Relaxed structures: ZnS

In ZnS, every Zn atom was replaced by Mg, Cd or Hg. Each began in the structure of ZnS, and the atoms and the lattice relaxed within its symmetry.

MgS (P3m1), relaxed in r2SCAN (VASP):
{"group": "P3m1", "cell": {"a": 4.001, "c": 65.136}, "sites": [["Mg", "1a", 0, 0, 0], ["Mg", "1a", 0, 0, 0.0998], ["Mg", "1a", 0, 0, 0.2499], ["Mg", "1a", 0, 0, 0.3998], ["Mg", "1a", 0, 0, 0.55], ["Mg", "1a", 0, 0, 0.6498], ["Mg", "1a", 0, 0, 0.8], ["Mg", "1b", "1/3", "2/3", 0.0501], ["Mg", "1b", "1/3", "2/3", 0.1999], ["Mg", "1b", "1/3", "2/3", 0.2997], ["Mg", "1b", "1/3", "2/3", 0.4499], ["Mg", "1b", "1/3", "2/3", 0.6], ["Mg", "1b", "1/3", "2/3", 0.75], ["Mg", "1b", "1/3", "2/3", 0.9002], ["Mg", "1c", "2/3", "1/3", 0.1499], ["Mg", "1c", "2/3", "1/3", 0.3498], ["Mg", "1c", "2/3", "1/3", 0.4999], ["Mg", "1c", "2/3", "1/3", 0.6999], ["Mg", "1c", "2/3", "1/3", 0.8501], ["Mg", "1c", "2/3", "1/3", 0.95], ["S", "1a", 0, 0, 0.0376], ["S", "1a", 0, 0, 0.1374], ["S", "1a", 0, 0, 0.2875], ["S", "1a", 0, 0, 0.4374], ["S", "1a", 0, 0, 0.5876], ["S", "1a", 0, 0, 0.6874], ["S", "1a", 0, 0, 0.8377], ["S", "1b", "1/3", "2/3", 0.0876], ["S", "1b", "1/3", "2/3", 0.2375], ["S", "1b", "1/3", "2/3", 0.3373], ["S", "1b", "1/3", "2/3", 0.4875], ["S", "1b", "1/3", "2/3", 0.6376], ["S", "1b", "1/3", "2/3", 0.7876], ["S", "1b", "1/3", "2/3", 0.9377], ["S", "1c", "2/3", "1/3", 0.1875], ["S", "1c", "2/3", "1/3", 0.3874], ["S", "1c", "2/3", "1/3", 0.5375], ["S", "1c", "2/3", "1/3", 0.7375], ["S", "1c", "2/3", "1/3", 0.8877], ["S", "1c", "2/3", "1/3", 0.9876]]}

MgS (P3m1), relaxed in PBEsol (VASP):
{"group": "P3m1", "cell": {"a": 3.999, "c": 65.054}, "sites": [["Mg", "1a", 0, 0, 0.0998], ["Mg", "1a", 0, 0, 0.25], ["Mg", "1a", 0, 0, 0.3998], ["Mg", "1a", 0, 0, 0.55], ["Mg", "1a", 0, 0, 0.6498], ["Mg", "1a", 0, 0, 0.8], ["Mg", "1a", 0, 0, 0], ["Mg", "1b", "1/3", "2/3", 0.05], ["Mg", "1b", "1/3", "2/3", 0.1999], ["Mg", "1b", "1/3", "2/3", 0.2997], ["Mg", "1b", "1/3", "2/3", 0.4499], ["Mg", "1b", "1/3", "2/3", 0.6001], ["Mg", "1b", "1/3", "2/3", 0.7499], ["Mg", "1b", "1/3", "2/3", 0.9001], ["Mg", "1c", "2/3", "1/3", 0.1498], ["Mg", "1c", "2/3", "1/3", 0.3498], ["Mg", "1c", "2/3", "1/3", 0.5], ["Mg", "1c", "2/3", "1/3", 0.6999], ["Mg", "1c", "2/3", "1/3", 0.8501], ["Mg", "1c", "2/3", "1/3", 0.9499], ["S", "1a", 0, 0, 0.0376], ["S", "1a", 0, 0, 0.1374], ["S", "1a", 0, 0, 0.2875], ["S", "1a", 0, 0, 0.4375], ["S", "1a", 0, 0, 0.5877], ["S", "1a", 0, 0, 0.6875], ["S", "1a", 0, 0, 0.8376], ["S", "1b", "1/3", "2/3", 0.0876], ["S", "1b", "1/3", "2/3", 0.2375], ["S", "1b", "1/3", "2/3", 0.3373], ["S", "1b", "1/3", "2/3", 0.4875], ["S", "1b", "1/3", "2/3", 0.6376], ["S", "1b", "1/3", "2/3", 0.7876], ["S", "1b", "1/3", "2/3", 0.9377], ["S", "1c", "2/3", "1/3", 0.1875], ["S", "1c", "2/3", "1/3", 0.3874], ["S", "1c", "2/3", "1/3", 0.5376], ["S", "1c", "2/3", "1/3", 0.7375], ["S", "1c", "2/3", "1/3", 0.8877], ["S", "1c", "2/3", "1/3", 0.9875]]}

CdS (P3m1), relaxed in r2SCAN (VASP):
{"group": "P3m1", "cell": {"a": 4.162, "c": 67.894}, "sites": [["Cd", "1a", 0, 0, 0.0999], ["Cd", "1a", 0, 0, 0.25], ["Cd", "1a", 0, 0, 0.4], ["Cd", "1a", 0, 0, 0.55], ["Cd", "1a", 0, 0, 0.6499], ["Cd", "1a", 0, 0, 0.8], ["Cd", "1a", 0, 0, 0], ["Cd", "1b", "1/3", "2/3", 0.05], ["Cd", "1b", "1/3", "2/3", 0.2], ["Cd", "1b", "1/3", "2/3", 0.2999], ["Cd", "1b", "1/3", "2/3", 0.45], ["Cd", "1b", "1/3", "2/3", 0.6], ["Cd", "1b", "1/3", "2/3", 0.75], ["Cd", "1b", "1/3", "2/3", 0.9], ["Cd", "1c", "2/3", "1/3", 0.15], ["Cd", "1c", "2/3", "1/3", 0.3499], ["Cd", "1c", "2/3", "1/3", 0.5], ["Cd", "1c", "2/3", "1/3", 0.7], ["Cd", "1c", "2/3", "1/3", 0.85], ["Cd", "1c", "2/3", "1/3", 0.95], ["S", "1a", 0, 0, 0.0375], ["S", "1a", 0, 0, 0.1375], ["S", "1a", 0, 0, 0.2875], ["S", "1a", 0, 0, 0.4375], ["S", "1a", 0, 0, 0.5875], ["S", "1a", 0, 0, 0.6875], ["S", "1a", 0, 0, 0.8375], ["S", "1b", "1/3", "2/3", 0.0875], ["S", "1b", "1/3", "2/3", 0.2375], ["S", "1b", "1/3", "2/3", 0.3375], ["S", "1b", "1/3", "2/3", 0.4875], ["S", "1b", "1/3", "2/3", 0.6375], ["S", "1b", "1/3", "2/3", 0.7875], ["S", "1b", "1/3", "2/3", 0.9375], ["S", "1c", "2/3", "1/3", 0.1875], ["S", "1c", "2/3", "1/3", 0.3875], ["S", "1c", "2/3", "1/3", 0.5375], ["S", "1c", "2/3", "1/3", 0.7375], ["S", "1c", "2/3", "1/3", 0.8875], ["S", "1c", "2/3", "1/3", 0.9875]]}

HgS (P3m1), relaxed in r2SCAN (VASP):
{"group": "P3m1", "cell": {"a": 4.2, "c": 68.567}, "sites": [["Hg", "1a", 0, 0, 0.1], ["Hg", "1a", 0, 0, 0.25], ["Hg", "1a", 0, 0, 0.4], ["Hg", "1a", 0, 0, 0.55], ["Hg", "1a", 0, 0, 0.65], ["Hg", "1a", 0, 0, 0.8], ["Hg", "1a", 0, 0, 0], ["Hg", "1b", "1/3", "2/3", 0.05], ["Hg", "1b", "1/3", "2/3", 0.2], ["Hg", "1b", "1/3", "2/3", 0.3], ["Hg", "1b", "1/3", "2/3", 0.45], ["Hg", "1b", "1/3", "2/3", 0.6], ["Hg", "1b", "1/3", "2/3", 0.75], ["Hg", "1b", "1/3", "2/3", 0.9], ["Hg", "1c", "2/3", "1/3", 0.15], ["Hg", "1c", "2/3", "1/3", 0.35], ["Hg", "1c", "2/3", "1/3", 0.5], ["Hg", "1c", "2/3", "1/3", 0.7], ["Hg", "1c", "2/3", "1/3", 0.85], ["Hg", "1c", "2/3", "1/3", 0.95], ["S", "1a", 0, 0, 0.0375], ["S", "1a", 0, 0, 0.1375], ["S", "1a", 0, 0, 0.2875], ["S", "1a", 0, 0, 0.4375], ["S", "1a", 0, 0, 0.5875], ["S", "1a", 0, 0, 0.6875], ["S", "1a", 0, 0, 0.8375], ["S", "1b", "1/3", "2/3", 0.0875], ["S", "1b", "1/3", "2/3", 0.2375], ["S", "1b", "1/3", "2/3", 0.3375], ["S", "1b", "1/3", "2/3", 0.4875], ["S", "1b", "1/3", "2/3", 0.6375], ["S", "1b", "1/3", "2/3", 0.7875], ["S", "1b", "1/3", "2/3", 0.9375], ["S", "1c", "2/3", "1/3", 0.1875], ["S", "1c", "2/3", "1/3", 0.3875], ["S", "1c", "2/3", "1/3", 0.5375], ["S", "1c", "2/3", "1/3", 0.7375], ["S", "1c", "2/3", "1/3", 0.8875], ["S", "1c", "2/3", "1/3", 0.9875]]}

HgS (P3m1), relaxed in PBEsol (VASP):
{"group": "P3m1", "cell": {"a": 4.165, "c": 67.978}, "sites": [["Hg", "1a", 0, 0, 0.1], ["Hg", "1a", 0, 0, 0.25], ["Hg", "1a", 0, 0, 0.4], ["Hg", "1a", 0, 0, 0.55], ["Hg", "1a", 0, 0, 0.65], ["Hg", "1a", 0, 0, 0.7999], ["Hg", "1a", 0, 0, 0], ["Hg", "1b", "1/3", "2/3", 0.05], ["Hg", "1b", "1/3", "2/3", 0.2], ["Hg", "1b", "1/3", "2/3", 0.3], ["Hg", "1b", "1/3", "2/3", 0.45], ["Hg", "1b", "1/3", "2/3", 0.6], ["Hg", "1b", "1/3", "2/3", 0.75], ["Hg", "1b", "1/3", "2/3", 0.8999], ["Hg", "1c", "2/3", "1/3", 0.15], ["Hg", "1c", "2/3", "1/3", 0.35], ["Hg", "1c", "2/3", "1/3", 0.5], ["Hg", "1c", "2/3", "1/3", 0.7], ["Hg", "1c", "2/3", "1/3", 0.8499], ["Hg", "1c", "2/3", "1/3", 0.95], ["S", "1a", 0, 0, 0.0375], ["S", "1a", 0, 0, 0.1375], ["S", "1a", 0, 0, 0.2875], ["S", "1a", 0, 0, 0.4375], ["S", "1a", 0, 0, 0.5875], ["S", "1a", 0, 0, 0.6875], ["S", "1a", 0, 0, 0.8375], ["S", "1b", "1/3", "2/3", 0.0875], ["S", "1b", "1/3", "2/3", 0.2375], ["S", "1b", "1/3", "2/3", 0.3375], ["S", "1b", "1/3", "2/3", 0.4875], ["S", "1b", "1/3", "2/3", 0.6375], ["S", "1b", "1/3", "2/3", 0.7875], ["S", "1b", "1/3", "2/3", 0.9375], ["S", "1c", "2/3", "1/3", 0.1875], ["S", "1c", "2/3", "1/3", 0.3875], ["S", "1c", "2/3", "1/3", 0.5375], ["S", "1c", "2/3", "1/3", 0.7375], ["S", "1c", "2/3", "1/3", 0.8875], ["S", "1c", "2/3", "1/3", 0.9875]]}
